Relaxed structures: CdSe

Biaxial strain was applied to CdSe in the (110) plane. Positive strain is tensile. The atoms and the rest of the lattice relaxed, so that the only stress is the imposed one.

CdSe (F-43m), -1% biaxial strain in the (110) plane, relaxed in r2SCAN (VASP):
{"group": "Imm2", "cell": {"a": 4.297, "b": 4.385, "c": 6.077}, "sites": [["Cd", "2a", 0, 0, 0.9978], ["Se", "2b", 0, 0.5, 0.7522]]}

CdSe (F-43m), -1% biaxial strain in the (110) plane, relaxed in PBEsol (VASP):
{"group": "Imm2", "cell": {"a": 4.263, "b": 4.351, "c": 6.029}, "sites": [["Cd", "2a", 0, 0, 0.9977], ["Se", "2b", 0, 0.5, 0.7523]]}

CdSe (F-43m), -1% biaxial strain in the (110) plane, relaxed in LDA (GPAW):
{"group": "Imm2", "cell": {"a": 4.199, "b": 4.287, "c": 5.939}, "sites": [["Cd", "2a", 0, 0, 0.9977], ["Se", "2b", 0, 0.5, 0.7523]]}

CdSe (F-43m), -1% biaxial strain in the (110) plane, relaxed in AM05 (SIESTA):
{"group": "Imm2", "cell": {"a": 4.288, "b": 4.375, "c": 6.065}, "sites": [["Cd", "2a", 0, 0, 0.0021], ["Se", "2b", 0, 0.5, 0.2479]]}

CdSe (F-43m), +1% biaxial strain in the (110) plane, relaxed in r2SCAN (VASP):
{"group": "Imm2", "cell": {"a": 4.297, "b": 4.384, "c": 6.2}, "sites": [["Cd", "2a", 0, 0, 0.998], ["Se", "2b", 0, 0.5, 0.752]]}

CdSe (F-43m), +1% biaxial strain in the (110) plane, relaxed in PBEsol (VASP):
{"group": "Imm2", "cell": {"a": 4.263, "b": 4.349, "c": 6.151}, "sites": [["Cd", "2a", 0, 0, 0.9979], ["Se", "2b", 0, 0.5, 0.7521]]}

CdSe (F-43m), +1% biaxial strain in the (110) plane, relaxed in LDA (GPAW):
{"group": "Imm2", "cell": {"a": 4.198, "b": 4.284, "c": 6.059}, "sites": [["Cd", "2a", 0, 0, 0.0021], ["Se", "2b", 0, 0.5, 0.2479]]}

CdSe (F-43m), +1% biaxial strain in the (110) plane, relaxed in HSE06 (VASP):
{"group": "Imm2", "cell": {"a": 4.307, "b": 4.391, "c": 6.209}, "sites": [["Cd", "2a", 0, 0, 0.0019], ["Se", "2b", 0, 0.5, 0.2481]]}

CdSe (F-43m), +1% biaxial strain in the (110) plane, relaxed in AM05 (SIESTA):
{"group": "Imm2", "cell": {"a": 4.289, "b": 4.375, "c": 6.187}, "sites": [["Cd", "2a", 0, 0, 0.9979], ["Se", "2b", 0, 0.5, 0.7521]]}

CdSe (F-43m), +2% biaxial strain in the (110) plane, relaxed in r2SCAN (VASP):
{"group": "Imm2", "cell": {"a": 4.256, "b": 4.427, "c": 6.261}, "sites": [["Cd", "2a", 0, 0, 0.9961], ["Se", "2b", 0, 0.5, 0.7539]]}

CdSe (F-43m), +2% biaxial strain in the (110) plane, relaxed in PBEsol (VASP):
{"group": "Imm2", "cell": {"a": 4.223, "b": 4.393, "c": 6.212}, "sites": [["Cd", "2a", 0, 0, 0.9961], ["Se", "2b", 0, 0.5, 0.7539]]}

CdSe (F-43m), +2% biaxial strain in the (110) plane, relaxed in LDA (GPAW):
{"group": "Imm2", "cell": {"a": 4.157, "b": 4.327, "c": 6.119}, "sites": [["Cd", "2a", 0, 0, 0.9959], ["Se", "2b", 0, 0.5, 0.7541]]}

CdSe (F-43m), +2% biaxial strain in the (110) plane, relaxed in HSE06 (VASP):
{"group": "Imm2", "cell": {"a": 4.269, "b": 4.434, "c": 6.271}, "sites": [["Cd", "2a", 0, 0, 0.9965], ["Se", "2b", 0, 0.5, 0.7535]]}

CdSe (F-43m), +2% biaxial strain in the (110) plane, relaxed in AM05 (SIESTA):
{"group": "Imm2", "cell": {"a": 4.248, "b": 4.418, "c": 6.249}, "sites": [["Cd", "2a", 0, 0, 0.9962], ["Se", "2b", 0, 0.5, 0.7538]]}

CdSe (F-43m), +2% biaxial strain in the (110) plane, other dimensions held, relaxed in r2SCAN (VASP):
{"group": "Imm2", "cell": {"a": 4.341, "b": 4.427, "c": 6.261}, "sites": [["Cd", "2a", 0, 0, 0.9981], ["Se", "2b", 0, 0.5, 0.7519]]}

CdSe (F-43m), +2% biaxial strain in the (110) plane, other dimensions held, relaxed in PBEsol (VASP):
{"group": "Imm2", "cell": {"a": 4.306, "b": 4.393, "c": 6.212}, "sites": [["Cd", "2a", 0, 0, 0.9981], ["Se", "2b", 0, 0.5, 0.7519]]}

CdSe (F-43m), +2% biaxial strain in the (110) plane, other dimensions held, relaxed in LDA (GPAW):
{"group": "Imm2", "cell": {"a": 4.242, "b": 4.327, "c": 6.119}, "sites": [["Cd", "2a", 0, 0, 0.9981], ["Se", "2b", 0, 0.5, 0.7519]]}

CdSe (F-43m), +2% biaxial strain in the (110) plane, other dimensions held, relaxed in HSE06 (VASP):
{"group": "Imm2", "cell": {"a": 4.347, "b": 4.434, "c": 6.271}, "sites": [["Cd", "2a", 0, 0, 0.9983], ["Se", "2b", 0, 0.5, 0.7517]]}

CdSe (F-43m), +2% biaxial strain in the (110) plane, other dimensions held, relaxed in AM05 (SIESTA):
{"group": "Imm2", "cell": {"a": 4.332, "b": 4.418, "c": 6.249}, "sites": [["Cd", "2a", 0, 0, 0.9982], ["Se", "2b", 0, 0.5, 0.7518]]}
